Relaxed structures: Pb3CdSe4

Hydrostatic pressure was applied to Pb3CdSe4. The atoms and the lattice relaxed at each pressure.

Pb3CdSe4 (Amm2), unstable to distortion according to a learned potential, relaxed in LDA (GPAW):
{"group": "Amm2", "cell": {"a": 8.52, "b": 4.08, "c": 11.769}, "sites": [["Cd", "2b", 0.5, 0, 0.8477], ["Pb", "2a", 0, 0, 0.8816], ["Pb", "4c", 0.2534, 0, 0.1281], ["Se", "2a", 0, 0, 0.6465], ["Se", "2b", 0.5, 0, 0.6246], ["Se", "4c", 0.2746, 0, 0.3717]]}

Pb3CdSe4 (Amm2), at 1 GPa, relaxed in r2SCAN+rVV10 (VASP):
{"group": "Amm2", "cell": {"a": 8.661, "b": 4.128, "c": 11.978}, "sites": [["Cd", "2b", 0.5, 0, 0.8496], ["Pb", "2a", 0, 0, 0.8794], ["Pb", "4c", 0.254, 0, 0.1287], ["Se", "2a", 0, 0, 0.6473], ["Se", "2b", 0.5, 0, 0.6268], ["Se", "4c", 0.2728, 0, 0.3697]]}

Pb3CdSe4 (Amm2), at 1 GPa, relaxed in rev-vdW-DF2 (VASP):
{"group": "Amm2", "cell": {"a": 8.718, "b": 4.138, "c": 11.933}, "sites": [["Cd", "2b", 0.5, 0, 0.8498], ["Pb", "2a", 0, 0, 0.8789], ["Pb", "4c", 0.2539, 0, 0.1284], ["Se", "2a", 0, 0, 0.6431], ["Se", "2b", 0.5, 0, 0.6253], ["Se", "4c", 0.2723, 0, 0.373]]}

Pb3CdSe4 (Amm2), at 1 GPa, relaxed in LDA (GPAW):
{"group": "Amm2", "cell": {"a": 8.497, "b": 4.052, "c": 11.624}, "sites": [["Cd", "2b", 0.5, 0, 0.8497], ["Pb", "2a", 0, 0, 0.883], ["Pb", "4c", 0.2533, 0, 0.1264], ["Se", "2a", 0, 0, 0.6452], ["Se", "2b", 0.5, 0, 0.6241], ["Se", "4c", 0.2741, 0, 0.3726]]}

Pb3CdSe4 (Amm2), at 2 GPa, relaxed in r2SCAN+rVV10 (VASP):
{"group": "Amm2", "cell": {"a": 8.636, "b": 4.1, "c": 11.834}, "sites": [["Cd", "2b", 0.5, 0, 0.8515], ["Pb", "2a", 0, 0, 0.8807], ["Pb", "4c", 0.2538, 0, 0.127], ["Se", "2a", 0, 0, 0.6462], ["Se", "2b", 0.5, 0, 0.6264], ["Se", "4c", 0.2723, 0, 0.3706]]}

Pb3CdSe4 (Amm2), at 2 GPa, relaxed in rev-vdW-DF2 (VASP):
{"group": "Amm2", "cell": {"a": 8.695, "b": 4.106, "c": 11.786}, "sites": [["Cd", "2b", 0.5, 0, 0.8517], ["Pb", "2a", 0, 0, 0.8804], ["Pb", "4c", 0.2538, 0, 0.1267], ["Se", "2a", 0, 0, 0.642], ["Se", "2b", 0.5, 0, 0.6248], ["Se", "4c", 0.2719, 0, 0.3739]]}

Pb3CdSe4 (Amm2), at 2 GPa, relaxed in LDA (GPAW):
{"group": "Amm2", "cell": {"a": 8.474, "b": 4.027, "c": 11.509}, "sites": [["Cd", "2b", 0.5, 0, 0.8512], ["Pb", "2a", 0, 0, 0.8841], ["Pb", "4c", 0.2532, 0, 0.1251], ["Se", "2a", 0, 0, 0.6442], ["Se", "2b", 0.5, 0, 0.6237], ["Se", "4c", 0.2737, 0, 0.3733]]}

Pb3CdSe4 (Amm2), at 3 GPa, relaxed in r2SCAN+rVV10 (VASP):
{"group": "Amm2", "cell": {"a": 8.612, "b": 4.075, "c": 11.715}, "sites": [["Cd", "2b", 0.5, 0, 0.853], ["Pb", "2a", 0, 0, 0.8818], ["Pb", "4c", 0.2537, 0, 0.1257], ["Se", "2a", 0, 0, 0.6453], ["Se", "2b", 0.5, 0, 0.626], ["Se", "4c", 0.2719, 0, 0.3712]]}

Pb3CdSe4 (Amm2), at 3 GPa, relaxed in rev-vdW-DF2 (VASP):
{"group": "Amm2", "cell": {"a": 8.672, "b": 4.078, "c": 11.667}, "sites": [["Cd", "2b", 0.5, 0, 0.8533], ["Pb", "2a", 0, 0, 0.8814], ["Pb", "4c", 0.2538, 0, 0.1253], ["Se", "2a", 0, 0, 0.641], ["Se", "2b", 0.5, 0, 0.6245], ["Se", "4c", 0.2716, 0, 0.3745]]}

Pb3CdSe4 (Amm2), at 3 GPa, relaxed in LDA (GPAW):
{"group": "Amm2", "cell": {"a": 8.452, "b": 4.004, "c": 11.413}, "sites": [["Cd", "2b", 0.5, 0, 0.8525], ["Pb", "2a", 0, 0, 0.885], ["Pb", "4c", 0.2531, 0, 0.1241], ["Se", "2a", 0, 0, 0.6433], ["Se", "2b", 0.5, 0, 0.6233], ["Se", "4c", 0.2734, 0, 0.3738]]}

Pb3CdSe4 (Amm2), at 4 GPa, relaxed in r2SCAN+rVV10 (VASP):
{"group": "Amm2", "cell": {"a": 8.59, "b": 4.051, "c": 11.614}, "sites": [["Cd", "2b", 0.5, 0, 0.8544], ["Pb", "2a", 0, 0, 0.8828], ["Pb", "4c", 0.2536, 0, 0.1246], ["Se", "2a", 0, 0, 0.6446], ["Se", "2b", 0.5, 0, 0.6257], ["Se", "4c", 0.2716, 0, 0.3717]]}

Pb3CdSe4 (Amm2), at 4 GPa, relaxed in rev-vdW-DF2 (VASP):
{"group": "Amm2", "cell": {"a": 8.65, "b": 4.053, "c": 11.565}, "sites": [["Cd", "2b", 0.5, 0, 0.8546], ["Pb", "2a", 0, 0, 0.8823], ["Pb", "4c", 0.2537, 0, 0.1242], ["Se", "2a", 0, 0, 0.6404], ["Se", "2b", 0.5, 0, 0.6242], ["Se", "4c", 0.2713, 0, 0.375]]}

Pb3CdSe4 (Amm2), at 4 GPa, relaxed in LDA (GPAW):
{"group": "Amm2", "cell": {"a": 8.431, "b": 3.983, "c": 11.329}, "sites": [["Cd", "2b", 0.5, 0, 0.8537], ["Pb", "2a", 0, 0, 0.8857], ["Pb", "4c", 0.2531, 0, 0.1233], ["Se", "2a", 0, 0, 0.6426], ["Se", "2b", 0.5, 0, 0.623], ["Se", "4c", 0.2731, 0, 0.3742]]}
